Relaxed structures: Nb4InC2Se

Films of Nb4InC2Se with (11-20) faces were cut to different thicknesses. Each has the bulk's composition, and bare surfaces. Indices refer to the conventional cell of the ordered crystal (P-6m2). The in-plane lattice was held at the bulk's, and all atoms relaxed.

Nb4InC2Se (P-6m2), relaxed in PBEsol:
{"group": "P-6m2", "cell": {"a": 3.23, "c": 13.176}, "sites": [["C", "2h", "1/3", "2/3", 0.2649], ["In", "1e", "2/3", "1/3", 0], ["Nb", "2g", 0, 0, 0.1802], ["Nb", "2i", "2/3", "1/3", 0.3539], ["Se", "1b", 0, 0, 0.5]]}

The (11-20) surface of Nb4InC2Se (P-6m2), 4.8 Å film, relaxed in r2SCAN:
24
Lattice="13.1673 0 0 0 5.6749 0 0 0 16.2276" pbc="T T F"
Se 6.584 1.15 6.02
In 0 2.592 6.537
C 3.555 4.724 6.583
C 9.613 4.724 6.583
Nb 4.749 3.065 6.734
Nb 8.418 3.065 6.734
Nb 2.327 0.726 6.838
Nb 10.841 0.726 6.838
Nb 4.767 0.091 8.114
Nb 8.401 0.091 8.114
C 3.571 1.935 8.114
C 9.596 1.935 8.114
Nb 2.362 3.747 8.114
Nb 10.805 3.747 8.114
Se 6.584 4.013 8.114
In 0 5.326 8.114
Nb 2.327 0.726 9.39
Nb 10.841 0.726 9.39
Nb 4.749 3.065 9.493
Nb 8.418 3.065 9.493
C 3.555 4.724 9.645
C 9.613 4.724 9.645
In 0 2.592 9.691
Se 6.584 1.15 10.207

The (11-20) surface of Nb4InC2Se (P-6m2), 4.8 Å film, relaxed in PBEsol:
24
Lattice="13.1761 0 0 0 5.5947 0 0 0 16.2276" pbc="T T F"
Se 6.588 1.03 6.068
In 0 2.58 6.561
C 3.587 4.674 6.6
C 9.589 4.674 6.6
Nb 4.751 2.982 6.67
Nb 8.425 2.982 6.67
Nb 2.391 0.777 6.835
Nb 10.785 0.777 6.835
Nb 4.844 0.083 8.114
Nb 8.333 0.083 8.114
C 3.646 1.929 8.114
C 9.531 1.929 8.114
Nb 2.399 3.729 8.114
Nb 10.777 3.729 8.114
Se 6.588 3.794 8.114
In 0 5.313 8.114
Nb 2.391 0.777 9.393
Nb 10.785 0.777 9.393
Nb 4.751 2.982 9.557
Nb 8.425 2.982 9.557
C 3.587 4.674 9.627
C 9.589 4.674 9.627
In 0 2.58 9.667
Se 6.588 1.03 10.159

The (11-20) surface of Nb4InC2Se (P-6m2), 6.5 Å film, relaxed in r2SCAN:
32
Lattice="13.1673 0 0 0 5.6749 0 0 0 17.8414" pbc="T T F"
Se 6.584 1.11 5.894
C 3.52 4.697 6.544
C 9.647 4.697 6.544
Nb 4.624 2.915 6.608
Nb 8.543 2.915 6.608
Nb 2.529 0.854 6.65
Nb 10.638 0.854 6.65
In 0 2.596 6.671
In 0 5.551 7.936
Nb 4.746 0.035 8.105
Nb 8.421 0.035 8.105
Se 6.584 3.814 8.052
C 3.567 1.951 8.169
C 9.6 1.951 8.169
Nb 2.385 3.82 8.157
Nb 10.782 3.82 8.157
Nb 2.385 0.983 9.684
Nb 10.782 0.983 9.684
Nb 4.746 2.872 9.736
Nb 8.421 2.872 9.736
C 3.567 4.788 9.673
C 9.6 4.788 9.673
Se 6.584 0.976 9.789
In 0 2.714 9.906
Nb 4.624 0.078 11.234
Nb 8.543 0.078 11.234
Nb 2.529 3.691 11.191
Nb 10.638 3.691 11.191
In 0 5.434 11.171
C 3.52 1.86 11.298
C 9.647 1.86 11.298
Se 6.584 3.947 11.947

The (11-20) surface of Nb4InC2Se (P-6m2), 6.5 Å film, relaxed in PBEsol:
32
Lattice="13.1761 0 0 0 5.5947 0 0 0 17.8414" pbc="T T F"
Se 6.588 1.043 6.012
In 0 2.609 6.644
Nb 4.635 2.872 6.643
Nb 8.541 2.872 6.643
C 3.526 4.65 6.572
C 9.65 4.65 6.572
Nb 2.494 0.845 6.667
Nb 10.682 0.845 6.667
In 0 5.496 7.957
Nb 4.752 0.033 8.129
Nb 8.424 0.033 8.129
Se 6.588 3.749 8.055
C 3.549 1.904 8.168
C 9.627 1.904 8.168
Nb 2.381 3.76 8.153
Nb 10.796 3.76 8.153
Nb 2.381 0.963 9.688
Nb 10.796 0.963 9.688
Nb 4.752 2.831 9.712
Nb 8.424 2.831 9.712
C 3.549 4.702 9.673
C 9.627 4.702 9.673
Se 6.588 0.952 9.786
In 0 2.699 9.885
Nb 4.635 0.075 11.198
Nb 8.541 0.075 11.198
Nb 2.494 3.643 11.175
Nb 10.682 3.643 11.175
In 0 5.407 11.198
C 3.526 1.852 11.269
C 9.65 1.852 11.269
Se 6.588 3.841 11.829

The (11-20) surface of Nb4InC2Se (P-6m2), 8.1 Å film, relaxed in r2SCAN:
40
Lattice="13.1673 0 0 0 5.6749 0 0 0 19.4552" pbc="T T F"
Se 6.584 1.072 5.919
C 3.5 4.678 6.493
C 9.667 4.678 6.493
Nb 2.476 0.784 6.632
Nb 10.692 0.784 6.632
In 0 2.638 6.564
Nb 4.614 2.924 6.611
Nb 8.554 2.924 6.611
Se 6.584 3.818 7.976
In 0 5.608 8.044
Nb 4.707 0.03 8.066
Nb 8.46 0.03 8.066
C 3.54 1.932 8.137
C 9.627 1.932 8.137
Nb 2.389 3.823 8.15
Nb 10.778 3.823 8.15
Nb 2.444 0.992 9.728
Se 6.584 0.983 9.728
Nb 10.723 0.992 9.728
In 0 2.78 9.728
Nb 4.72 2.887 9.728
Nb 8.447 2.887 9.728
C 3.555 4.784 9.728
C 9.612 4.784 9.728
C 3.54 1.932 11.318
C 9.627 1.932 11.318
Nb 2.389 3.823 11.306
Nb 10.778 3.823 11.306
Nb 4.707 0.03 11.389
Nb 8.46 0.03 11.389
In 0 5.608 11.411
Se 6.584 3.818 11.479
Nb 2.476 0.784 12.823
Nb 10.692 0.784 12.823
Nb 4.614 2.924 12.844
Nb 8.554 2.924 12.844
In 0 2.638 12.891
C 3.5 4.678 12.962
C 9.667 4.678 12.962
Se 6.584 1.072 13.536

The (11-20) surface of Nb4InC2Se (P-6m2), 8.1 Å film, relaxed in PBEsol:
40
Lattice="13.1761 0 0 0 5.5947 0 0 0 19.4552" pbc="T T F"
Se 6.588 1.016 6.028
C 3.509 4.639 6.547
C 9.667 4.639 6.547
In 0 2.631 6.591
Nb 2.443 0.785 6.671
Nb 10.733 0.785 6.671
Nb 4.644 2.892 6.669
Nb 8.532 2.892 6.669
Se 6.588 3.749 8.013
In 0 5.52 8.045
Nb 4.726 0.033 8.105
Nb 8.45 0.033 8.105
C 3.531 1.888 8.146
C 9.645 1.888 8.146
Nb 2.386 3.764 8.16
Nb 10.79 3.764 8.16
Nb 2.415 0.968 9.728
Se 6.588 0.968 9.728
Nb 10.762 0.968 9.728
In 0 2.761 9.728
Nb 4.71 2.826 9.728
Nb 8.466 2.826 9.728
C 3.538 4.709 9.728
C 9.638 4.709 9.728
C 3.531 1.888 11.309
C 9.645 1.888 11.309
Nb 2.386 3.764 11.295
Nb 10.79 3.764 11.295
Nb 4.726 0.033 11.351
Nb 8.45 0.033 11.351
Se 6.588 3.749 11.443
In 0 5.52 11.41
Nb 2.443 0.785 12.784
Nb 10.733 0.785 12.784
Nb 4.644 2.892 12.787
Nb 8.532 2.892 12.787
In 0 2.631 12.864
C 3.509 4.639 12.909
C 9.667 4.639 12.909
Se 6.588 1.016 13.427
